Relaxed structures: Ba2YPd3Sb4

In Ba2YPd3Sb4, one Pd atom in 9 (4-fold site) was replaced by Li, Ag or Pt. All runs used one cell of 30 atoms, in which the atoms and the lattice relaxed.

Ba2YPd3Sb4 (C222), relaxed in r2SCAN:
{"group": "C222", "cell": {"a": 6.72, "b": 6.728, "c": 11.8}, "sites": [["Ba", "4k", 0.25, 0.25, 0.2668], ["Pd", "2b", 0, 0.5, 0], ["Pd", "4k", 0.25, 0.25, 0.6109], ["Sb", "2c", 0, 0.5, 0.5], ["Sb", "2d", 0, 0, 0.5], ["Sb", "4k", 0.25, 0.25, 0.8488], ["Y", "2a", 0, 0, 0]]}

Ba2YPd3Sb4 (C222), relaxed in PBEsol:
{"group": "C222", "cell": {"a": 6.645, "b": 6.65, "c": 11.609}, "sites": [["Ba", "4k", 0.25, 0.25, 0.2661], ["Pd", "2b", 0, 0.5, 0], ["Pd", "4k", 0.25, 0.25, 0.613], ["Sb", "2c", 0, 0.5, 0.5], ["Sb", "2d", 0, 0, 0.5], ["Sb", "4k", 0.25, 0.25, 0.8487], ["Y", "2a", 0, 0, 0]]}

Li substituting for Pd (4-fold site) in Ba2YPd3Sb4 (C222), 1 in 9, relaxed in r2SCAN:
{"group": "C222", "cell": {"a": 6.768, "b": 20.257, "c": 11.836}, "sites": [["Ba", "4k", 0.25, 0.25, 0.7296], ["Ba", "8l", 0.2475, 0.0844, 0.2707], ["Li", "2b", 0, 0.5, 0], ["Pd", "4g", 0, 0.1654, 0], ["Pd", "4k", 0.25, 0.25, 0.3923], ["Pd", "8l", 0.2495, 0.0833, 0.6097], ["Sb", "2c", 0, 0.5, 0.5], ["Sb", "2d", 0, 0, 0.5], ["Sb", "4h", 0, 0.1666, 0.5], ["Sb", "4h", 0, 0.3338, 0.5], ["Sb", "4k", 0.25, 0.25, 0.1552], ["Sb", "8l", 0.2487, 0.0853, 0.8505], ["Y", "2a", 0, 0, 0], ["Y", "4g", 0, 0.3277, 0]]}

Li substituting for Pd (4-fold site) in Ba2YPd3Sb4 (C222), 1 in 9, relaxed in PBEsol:
{"group": "C222", "cell": {"a": 6.688, "b": 20.033, "c": 11.639}, "sites": [["Ba", "4k", 0.25, 0.25, 0.7306], ["Ba", "8l", 0.2484, 0.0843, 0.2701], ["Li", "2b", 0, 0.5, 0], ["Pd", "4g", 0, 0.1661, 0], ["Pd", "4k", 0.25, 0.25, 0.3898], ["Pd", "8l", 0.2493, 0.0834, 0.6122], ["Sb", "2c", 0, 0.5, 0.5], ["Sb", "2d", 0, 0, 0.5], ["Sb", "4h", 0, 0.1666, 0.5], ["Sb", "4h", 0, 0.3338, 0.5], ["Sb", "4k", 0.25, 0.25, 0.1549], ["Sb", "8l", 0.2464, 0.0859, 0.8494], ["Y", "2a", 0, 0, 0], ["Y", "4g", 0, 0.3284, 0]]}

Ag substituting for Pd (4-fold site) in Ba2YPd3Sb4 (C222), 1 in 9, relaxed in r2SCAN:
{"group": "C222", "cell": {"a": 6.759, "b": 20.247, "c": 11.809}, "sites": [["Ag", "2b", 0, 0.5, 0], ["Ba", "4k", 0.25, 0.25, 0.7304], ["Ba", "8l", 0.2498, 0.0839, 0.2695], ["Pd", "4g", 0, 0.1663, 0], ["Pd", "4k", 0.25, 0.25, 0.3914], ["Pd", "8l", 0.2497, 0.0833, 0.6099], ["Sb", "2c", 0, 0.5, 0.5], ["Sb", "2d", 0, 0, 0.5], ["Sb", "4h", 0, 0.1665, 0.5], ["Sb", "4h", 0, 0.3336, 0.5], ["Sb", "4k", 0.25, 0.25, 0.1535], ["Sb", "8l", 0.2461, 0.0855, 0.8495], ["Y", "2a", 0, 0, 0], ["Y", "4g", 0, 0.3297, 0]]}

Ag substituting for Pd (4-fold site) in Ba2YPd3Sb4 (C222), 1 in 9, relaxed in PBEsol:
{"group": "C222", "cell": {"a": 6.679, "b": 20.015, "c": 11.611}, "sites": [["Ag", "2b", 0, 0.5, 0], ["Ba", "4k", 0.25, 0.25, 0.7315], ["Ba", "8l", 0.2497, 0.4162, 0.2685], ["Pd", "4g", 0, 0.1667, 0], ["Pd", "4k", 0.25, 0.25, 0.3888], ["Pd", "8l", 0.2496, 0.0833, 0.6125], ["Sb", "2c", 0, 0.5, 0.5], ["Sb", "2d", 0, 0, 0.5], ["Sb", "4h", 0, 0.1666, 0.5], ["Sb", "4h", 0, 0.3336, 0.5], ["Sb", "4k", 0.25, 0.25, 0.1532], ["Sb", "8l", 0.2448, 0.0857, 0.8489], ["Y", "2a", 0, 0, 0], ["Y", "4g", 0, 0.3304, 0]]}

Pt substituting for Pd (4-fold site) in Ba2YPd3Sb4 (C222), 1 in 9, relaxed in r2SCAN:
{"group": "C222", "cell": {"a": 6.711, "b": 20.154, "c": 11.787}, "sites": [["Ba", "4k", 0.25, 0.25, 0.7342], ["Ba", "8l", 0.2498, 0.0834, 0.2662], ["Pd", "4g", 0, 0.1667, 0], ["Pd", "4k", 0.25, 0.25, 0.3882], ["Pd", "8l", 0.2493, 0.4168, 0.6111], ["Pt", "2b", 0, 0.5, 0], ["Sb", "2c", 0, 0.5, 0.5], ["Sb", "2d", 0, 0, 0.5], ["Sb", "4h", 0, 0.1667, 0.5], ["Sb", "4h", 0, 0.3331, 0.5], ["Sb", "4k", 0.25, 0.25, 0.1497], ["Sb", "8l", 0.248, 0.4179, 0.8488], ["Y", "2a", 0, 0, 0], ["Y", "4g", 0, 0.335, 0]]}

Pt substituting for Pd (4-fold site) in Ba2YPd3Sb4 (C222), 1 in 9, relaxed in PBEsol:
{"group": "C222", "cell": {"a": 6.637, "b": 19.923, "c": 11.606}, "sites": [["Ba", "4k", 0.25, 0.25, 0.7347], ["Ba", "8l", 0.25, 0.0833, 0.2657], ["Pd", "4g", 0, 0.1667, 0], ["Pd", "4k", 0.25, 0.25, 0.3859], ["Pd", "8l", 0.2494, 0.4167, 0.6132], ["Pt", "2b", 0, 0.5, 0], ["Sb", "2c", 0, 0.5, 0.5], ["Sb", "2d", 0, 0, 0.5], ["Sb", "4h", 0, 0.1667, 0.5], ["Sb", "4h", 0, 0.3331, 0.5], ["Sb", "4k", 0.25, 0.25, 0.15], ["Sb", "8l", 0.2487, 0.4176, 0.8485], ["Y", "2a", 0, 0, 0], ["Y", "4g", 0, 0.3348, 0]]}
